Relaxed structures: AgCu5Al2

In AgCu5Al2, every Ag atom was replaced by Ni or Rh. Each began in the structure of AgCu5Al2, and the atoms and the lattice relaxed within its symmetry.

NiCu5Al2 (R-3m), held on the lattice of AgCu5Al2, relaxed in PBEsol (GPAW):
{"group": "R-3m", "cell": {"a": 4.165, "c": 20.513}, "sites": [["Al", "6c", 0, 0, 0.2474], ["Cu", "3a", 0, 0, 0], ["Cu", "6c", 0, 0, 0.1247], ["Cu", "6c", 0, 0, 0.3747], ["Ni", "3b", 0, 0, 0.5]]}
